Relaxed structures: InGa7Se6S2

Hydrostatic pressure was applied to InGa7Se6S2. The atoms and the lattice relaxed at each pressure.

InGa7Se6S2 (P3m1), at 0.5 GPa, relaxed in r2SCAN+D3(BJ):
{"group": "P3m1", "cell": {"a": 3.732, "c": 31.742}, "sites": [["Ga", "1a", 0, 0, 0.0426], ["Ga", "1a", 0, 0, 0.4592], ["Ga", "1a", 0, 0, 0.5358], ["Ga", "1c", "2/3", "1/3", 0.2168], ["Ga", "1c", "2/3", "1/3", 0.2932], ["Ga", "1c", "2/3", "1/3", 0.7097], ["Ga", "1c", "2/3", "1/3", 0.7863], ["In", "1a", 0, 0, 0.9607], ["S", "1b", "1/3", "2/3", 0.8174], ["S", "1c", "2/3", "1/3", 0.4279], ["Se", "1b", "1/3", "2/3", 0.1802], ["Se", "1b", "1/3", "2/3", 0.3297], ["Se", "1b", "1/3", "2/3", 0.6731], ["Se", "1c", "2/3", "1/3", 0.0793], ["Se", "1c", "2/3", "1/3", 0.5723], ["Se", "1c", "2/3", "1/3", 0.916]]}

InGa7Se6S2 (P3m1), at 0.5 GPa, relaxed in rVV10:
{"group": "P3m1", "cell": {"a": 3.818, "c": 31.668}, "sites": [["Ga", "1a", 0, 0, 0.0432], ["Ga", "1a", 0, 0, 0.4584], ["Ga", "1a", 0, 0, 0.5365], ["Ga", "1c", "2/3", "1/3", 0.2161], ["Ga", "1c", "2/3", "1/3", 0.2941], ["Ga", "1c", "2/3", "1/3", 0.7089], ["Ga", "1c", "2/3", "1/3", 0.7871], ["In", "1a", 0, 0, 0.9596], ["S", "1b", "1/3", "2/3", 0.8188], ["S", "1c", "2/3", "1/3", 0.4266], ["Se", "1b", "1/3", "2/3", 0.1786], ["Se", "1b", "1/3", "2/3", 0.3315], ["Se", "1b", "1/3", "2/3", 0.6714], ["Se", "1c", "2/3", "1/3", 0.0809], ["Se", "1c", "2/3", "1/3", 0.5739], ["Se", "1c", "2/3", "1/3", 0.9142]]}

InGa7Se6S2 (P3m1), at 1 GPa, relaxed in r2SCAN+D3(BJ):
{"group": "P3m1", "cell": {"a": 3.722, "c": 31.444}, "sites": [["Ga", "1a", 0, 0, 0.0429], ["Ga", "1a", 0, 0, 0.459], ["Ga", "1a", 0, 0, 0.5361], ["Ga", "1c", "2/3", "1/3", 0.2165], ["Ga", "1c", "2/3", "1/3", 0.2935], ["Ga", "1c", "2/3", "1/3", 0.7094], ["Ga", "1c", "2/3", "1/3", 0.7865], ["In", "1a", 0, 0, 0.9604], ["S", "1b", "1/3", "2/3", 0.818], ["S", "1c", "2/3", "1/3", 0.4273], ["Se", "1b", "1/3", "2/3", 0.1795], ["Se", "1b", "1/3", "2/3", 0.3303], ["Se", "1b", "1/3", "2/3", 0.6725], ["Se", "1c", "2/3", "1/3", 0.0799], ["Se", "1c", "2/3", "1/3", 0.5729], ["Se", "1c", "2/3", "1/3", 0.9152]]}

InGa7Se6S2 (P3m1), at 1 GPa, relaxed in rVV10:
{"group": "P3m1", "cell": {"a": 3.806, "c": 31.416}, "sites": [["Ga", "1a", 0, 0, 0.0435], ["Ga", "1a", 0, 0, 0.4581], ["Ga", "1a", 0, 0, 0.5367], ["Ga", "1c", "2/3", "1/3", 0.216], ["Ga", "1c", "2/3", "1/3", 0.2944], ["Ga", "1c", "2/3", "1/3", 0.7087], ["Ga", "1c", "2/3", "1/3", 0.7873], ["In", "1a", 0, 0, 0.9595], ["S", "1b", "1/3", "2/3", 0.8193], ["S", "1c", "2/3", "1/3", 0.426], ["Se", "1b", "1/3", "2/3", 0.1781], ["Se", "1b", "1/3", "2/3", 0.3321], ["Se", "1b", "1/3", "2/3", 0.6709], ["Se", "1c", "2/3", "1/3", 0.0815], ["Se", "1c", "2/3", "1/3", 0.5744], ["Se", "1c", "2/3", "1/3", 0.9136]]}

InGa7Se6S2 (P3m1), at 1.5 GPa, relaxed in r2SCAN+D3(BJ):
{"group": "P3m1", "cell": {"a": 3.713, "c": 31.198}, "sites": [["Ga", "1a", 0, 0, 0.0432], ["Ga", "1a", 0, 0, 0.4586], ["Ga", "1a", 0, 0, 0.5362], ["Ga", "1c", "2/3", "1/3", 0.2164], ["Ga", "1c", "2/3", "1/3", 0.2938], ["Ga", "1c", "2/3", "1/3", 0.7091], ["Ga", "1c", "2/3", "1/3", 0.7867], ["In", "1a", 0, 0, 0.9603], ["S", "1b", "1/3", "2/3", 0.8185], ["S", "1c", "2/3", "1/3", 0.4267], ["Se", "1b", "1/3", "2/3", 0.1791], ["Se", "1b", "1/3", "2/3", 0.331], ["Se", "1b", "1/3", "2/3", 0.6718], ["Se", "1c", "2/3", "1/3", 0.0806], ["Se", "1c", "2/3", "1/3", 0.5733], ["Se", "1c", "2/3", "1/3", 0.9146]]}

InGa7Se6S2 (P3m1), at 1.5 GPa, relaxed in rVV10:
{"group": "P3m1", "cell": {"a": 3.795, "c": 31.202}, "sites": [["Ga", "1a", 0, 0, 0.0437], ["Ga", "1a", 0, 0, 0.4579], ["Ga", "1a", 0, 0, 0.5369], ["Ga", "1c", "2/3", "1/3", 0.2158], ["Ga", "1c", "2/3", "1/3", 0.2946], ["Ga", "1c", "2/3", "1/3", 0.7085], ["Ga", "1c", "2/3", "1/3", 0.7875], ["In", "1a", 0, 0, 0.9593], ["S", "1b", "1/3", "2/3", 0.8197], ["S", "1c", "2/3", "1/3", 0.4256], ["Se", "1b", "1/3", "2/3", 0.1776], ["Se", "1b", "1/3", "2/3", 0.3326], ["Se", "1b", "1/3", "2/3", 0.6704], ["Se", "1c", "2/3", "1/3", 0.082], ["Se", "1c", "2/3", "1/3", 0.5748], ["Se", "1c", "2/3", "1/3", 0.9131]]}

InGa7Se6S2 (P3m1), at 2 GPa, relaxed in r2SCAN+D3(BJ):
{"group": "P3m1", "cell": {"a": 3.703, "c": 30.99}, "sites": [["Ga", "1a", 0, 0, 0.0434], ["Ga", "1a", 0, 0, 0.4585], ["Ga", "1a", 0, 0, 0.5364], ["Ga", "1c", "2/3", "1/3", 0.2162], ["Ga", "1c", "2/3", "1/3", 0.294], ["Ga", "1c", "2/3", "1/3", 0.709], ["Ga", "1c", "2/3", "1/3", 0.7869], ["In", "1a", 0, 0, 0.9601], ["S", "1b", "1/3", "2/3", 0.8189], ["S", "1c", "2/3", "1/3", 0.4263], ["Se", "1b", "1/3", "2/3", 0.1786], ["Se", "1b", "1/3", "2/3", 0.3314], ["Se", "1b", "1/3", "2/3", 0.6714], ["Se", "1c", "2/3", "1/3", 0.0811], ["Se", "1c", "2/3", "1/3", 0.5738], ["Se", "1c", "2/3", "1/3", 0.9141]]}

InGa7Se6S2 (P3m1), at 2 GPa, relaxed in rVV10:
{"group": "P3m1", "cell": {"a": 3.784, "c": 31.016}, "sites": [["Ga", "1a", 0, 0, 0.0439], ["Ga", "1a", 0, 0, 0.4578], ["Ga", "1a", 0, 0, 0.537], ["Ga", "1c", "2/3", "1/3", 0.2157], ["Ga", "1c", "2/3", "1/3", 0.2947], ["Ga", "1c", "2/3", "1/3", 0.7084], ["Ga", "1c", "2/3", "1/3", 0.7876], ["In", "1a", 0, 0, 0.9592], ["S", "1b", "1/3", "2/3", 0.8201], ["S", "1c", "2/3", "1/3", 0.4252], ["Se", "1b", "1/3", "2/3", 0.1772], ["Se", "1b", "1/3", "2/3", 0.333], ["Se", "1b", "1/3", "2/3", 0.67], ["Se", "1c", "2/3", "1/3", 0.0824], ["Se", "1c", "2/3", "1/3", 0.5752], ["Se", "1c", "2/3", "1/3", 0.9127]]}
